Relaxed structures: Mo2S2SeTe

Sheets with different numbers of (100) layers were taken from layered Mo2S2SeTe, stacked as in the bulk. Indices refer to the conventional cell of the ordered crystal (C2/m). Each sheet stands free in vacuum, and its atoms and in-plane lattice relaxed.

Mo2S2SeTe (C2/m), relaxed in rVV10 (our DFT code):
{"group": "C2/m", "cell": {"a": 27.115, "b": 3.342, "c": 5.742, "beta": 98.28}, "sites": [["Mo", "4i", 0.1185, 0.5, 0.9298], ["Mo", "4i", 0.1187, 0, 0.4368], ["S", "4i", 0.0634, 0.5, 0.2288], ["S", "4i", 0.1747, 0, 0.805], ["Se", "4i", 0.0537, 0, 0.7243], ["Te", "4i", 0.192, 0.5, 0.3149]]}

Mo2S2SeTe (C2/m), relaxed in r2SCAN+D3(BJ) (our DFT code):
{"group": "C2/m", "cell": {"a": 26.968, "b": 3.288, "c": 5.658, "beta": 98.78}, "sites": [["Mo", "4i", 0.1185, 0.5, 0.9316], ["Mo", "4i", 0.1187, 0, 0.4387], ["S", "4i", 0.0637, 0.5, 0.2281], ["S", "4i", 0.1744, 0, 0.8093], ["Se", "4i", 0.0546, 0, 0.7236], ["Te", "4i", 0.191, 0.5, 0.3196]]}

Mo2S2SeTe (C2/m), relaxed in r2SCAN+rVV10 (our DFT code):
{"group": "C2/m", "cell": {"a": 27.147, "b": 3.293, "c": 5.665, "beta": 98.71}, "sites": [["Mo", "4i", 0.1185, 0.5, 0.9319], ["Mo", "4i", 0.1187, 0, 0.439], ["S", "4i", 0.064, 0.5, 0.2288], ["S", "4i", 0.1741, 0, 0.8093], ["Se", "4i", 0.055, 0, 0.7243], ["Te", "4i", 0.1906, 0.5, 0.3196]]}

A sheet of Mo2S2SeTe (C2/m), 1 layer, relaxed in HSE06+D3 (VASP):
6
Lattice="5.592 0 0 0 3.2541 0 0 0 16.7105" pbc="T T F"
Se 3.841 0 6.542
S 1.038 1.627 6.778
Mo 1.987 0 8.243
Mo 4.75 1.627 8.241
S 3.835 0 9.727
Te 1.037 1.627 10.166

A sheet of Mo2S2SeTe (C2/m), 1 layer, relaxed in rVV10 (our DFT code):
6
Lattice="5.7355 0 0 0 3.339 0 0 0 16.7105" pbc="T T F"
Se 3.941 0 6.502
S 1.064 1.67 6.757
Mo 2.039 0 8.241
Mo 4.872 1.67 8.24
S 3.932 0 9.746
Te 1.064 1.67 10.21

A sheet of Mo2S2SeTe (C2/m), 1 layer, relaxed in r2SCAN+D3(BJ) (our DFT code):
6
Lattice="5.6615 0 0 0 3.292 0 0 0 16.7105" pbc="T T F"
Se 3.89 0 6.536
S 1.051 1.646 6.777
Mo 2.014 0 8.242
Mo 4.809 1.646 8.24
S 3.882 0 9.727
Te 1.049 1.646 10.174

A sheet of Mo2S2SeTe (C2/m), 1 layer, relaxed in r2SCAN+rVV10 (our DFT code):
6
Lattice="5.662 0 0 0 3.292 0 0 0 16.7105" pbc="T T F"
Se 3.89 0 6.536
S 1.05 1.646 6.776
Mo 2.014 0 8.242
Mo 4.809 1.646 8.241
S 3.882 0 9.729
Te 1.049 1.646 10.173

A sheet of Mo2S2SeTe (C2/m), 2 layers, relaxed in HSE06+D3 (VASP):
12
Lattice="5.5911 0 0 0 3.2517 0 0 0 23.5311" pbc="T T F"
Se 3.871 0 6.544
S 1.071 1.626 6.781
Mo 2.02 0 8.249
Mo 4.781 1.626 8.24
S 3.869 0 9.729
Te 1.063 1.626 10.169
Te 2.625 0 13.362
S 5.41 1.626 13.802
Mo 4.499 0 15.291
Mo 1.669 1.626 15.283
S 2.617 0 16.75
Se 5.408 1.626 16.988

A sheet of Mo2S2SeTe (C2/m), 2 layers, relaxed in rVV10 (our DFT code):
12
Lattice="5.7391 0 0 0 3.3398 0 0 0 23.5311" pbc="T T F"
Se 3.953 0 6.493
S 1.079 1.67 6.753
Mo 2.054 0 8.238
Mo 4.886 1.67 8.229
S 3.95 0 9.738
Te 1.067 1.67 10.206
Te 2.719 0 13.325
S 5.575 1.67 13.793
Mo 4.639 0 15.302
Mo 1.732 1.67 15.293
S 2.707 0 16.778
Se 5.572 1.67 17.038

A sheet of Mo2S2SeTe (C2/m), 2 layers, relaxed in r2SCAN+D3(BJ) (our DFT code):
12
Lattice="5.6606 0 0 0 3.2897 0 0 0 23.5311" pbc="T T F"
Se 3.91 0 6.546
S 1.075 1.645 6.791
Mo 4.83 1.645 8.249
Mo 2.037 0 8.258
S 3.908 0 9.739
Te 1.065 1.645 10.187
Te 2.669 0 13.344
S 5.487 1.645 13.792
Mo 4.565 0 15.283
Mo 1.697 1.645 15.273
S 2.659 0 16.74
Se 5.485 1.645 16.985

A sheet of Mo2S2SeTe (C2/m), 2 layers, relaxed in r2SCAN+rVV10 (our DFT code):
12
Lattice="5.6639 0 0 0 3.2917 0 0 0 23.5311" pbc="T T F"
Se 3.924 0 6.526
S 1.087 1.646 6.769
Mo 2.05 0 8.237
Mo 4.844 1.646 8.229
S 3.921 0 9.721
Te 1.078 1.646 10.168
Te 2.659 0 13.363
S 5.479 1.646 13.81
Mo 4.556 0 15.302
Mo 1.686 1.646 15.294
S 2.649 0 16.762
Se 5.476 1.646 17.005

A sheet of Mo2S2SeTe (C2/m), 3 layers, relaxed in HSE06+D3 (VASP):
18
Lattice="5.5905 0 0 0 3.2524 0 0 0 30.1258" pbc="T T F"
Se 3.896 0 6.545
S 1.097 1.626 6.783
Mo 2.045 0 8.249
Mo 4.805 1.626 8.241
S 3.894 0 9.73
Te 1.088 1.626 10.17
Te 2.632 0 13.346
S 5.418 1.626 13.784
Mo 4.507 0 15.272
Mo 1.676 1.626 15.266
S 2.626 0 16.731
Se 5.413 1.626 16.968
Se 1.907 1.626 19.976
S 4.69 0 20.21
Mo 2.812 0 21.674
Mo 0.051 1.626 21.673
S 1.897 1.626 23.16
Te 4.692 0 23.597

A sheet of Mo2S2SeTe (C2/m), 3 layers, relaxed in rVV10 (our DFT code):
18
Lattice="5.7395 0 0 0 3.341 0 0 0 30.1258" pbc="T T F"
Se 3.962 0 6.491
S 1.088 1.67 6.75
Mo 2.062 0 8.235
Mo 4.894 1.67 8.226
S 3.959 0 9.736
Te 1.076 1.67 10.203
Te 2.729 0 13.321
S 5.588 1.67 13.786
Mo 4.652 0 15.294
Mo 1.743 1.67 15.288
S 2.721 0 16.773
Se 5.579 1.67 17.032
Se 1.976 1.67 19.926
S 4.829 0 20.181
Mo 2.901 0 21.667
Mo 0.069 1.67 21.663
S 1.961 1.67 23.171
Te 4.832 0 23.632

A sheet of Mo2S2SeTe (C2/m), 3 layers, relaxed in r2SCAN+D3(BJ) (our DFT code):
18
Lattice="5.6589 0 0 0 3.2898 0 0 0 30.1258" pbc="T T F"
Se 3.918 0 6.567
S 1.083 1.645 6.811
Mo 2.045 0 8.278
Mo 4.837 1.645 8.269
S 3.915 0 9.759
Te 1.074 1.645 10.207
Te 2.68 0 13.362
S 5.499 1.645 13.807
Mo 4.578 0 15.296
Mo 1.709 1.645 15.29
S 2.674 0 16.756
Se 5.492 1.645 16.998
Se 1.944 1.645 19.917
S 4.759 0 20.156
Mo 2.858 0 21.622
Mo 0.066 1.645 21.62
S 1.932 1.645 23.108
Te 4.761 0 23.552

A sheet of Mo2S2SeTe (C2/m), 3 layers, relaxed in r2SCAN+rVV10 (our DFT code):
18
Lattice="5.6639 0 0 0 3.2926 0 0 0 30.1258" pbc="T T F"
Se 3.963 0 6.52
S 1.125 1.646 6.763
Mo 2.088 0 8.23
Mo 4.882 1.646 8.222
S 3.959 0 9.714
Te 1.116 1.646 10.161
Te 2.674 0 13.363
S 5.497 1.646 13.807
Mo 4.574 0 15.298
Mo 1.702 1.646 15.293
S 2.668 0 16.761
Se 5.489 1.646 17.003
Se 1.913 1.646 19.96
S 4.73 0 20.199
Mo 2.827 0 21.667
Mo 0.033 1.646 21.664
S 1.9 1.646 23.154
Te 4.733 0 23.596
